Zr4AlC3 (P63/mmc)

Zr4AlC3 was derived from Nb4AlC3 (P63/mmc) by replacing Nb by Zr.

How was it computed?
Structure relaxed by PBE in the program ABINIT. Relaxed separately: the machine-learned potential MACE-MPA-0.

Computing times, on virtual CPUs of a shared server
Method | k-points | One run
PBE (ABINIT) | 12×12×1 | 8.7 min on 16 CPUs
MACE-MPA-0 | n/a | under 1 s on 1 CPU
One run is the wall time to compute the 16-atom cell from scratch, at fixed geometry with those k-points, plus any analysis of its bands, orbitals and charges, which differs between methods.

The density of states is a broadened average over interpolated bands, and can be 20% or more from the value at the Fermi level itself. The formation energy's elemental references include diamond-cubic C.

What does the calculation predict?
Property | PBE | MACE-MPA-0
Formation energy (eV/atom) | −0.829 | −0.796
Volume per atom (Å³) | 15.33 | 15.27
Bulk modulus (GPa) | n/a | 188
Density of states within 0.4 eV of E_F (states/eV per atom) | 0.26 | n/a

It has no band gap in PBE, and the states at the Fermi level are mainly Zr d.

What is known of its stability?
At 0 K, MACE-MPA-0 finds no imaginary vibration in a supercell of 64 atoms.

Where are the atoms?
data_Zr4AlC3
_symmetry_space_group_name_H-M 'P63/mmc'
_symmetry_Int_Tables_number 194
_cell_length_a 3.344
_cell_length_b 3.344
_cell_length_c 25.318
_cell_angle_alpha 90
_cell_angle_beta 90
_cell_angle_gamma 120
loop_
_atom_site_label
_atom_site_fract_x
_atom_site_fract_y
_atom_site_fract_z
C1 0.6667 0.3333 0.1099
C2 0 0 0
Al1 0.3333 0.6667 0.25
Zr1 0 0 0.156
Zr2 0.3333 0.6667 0.0518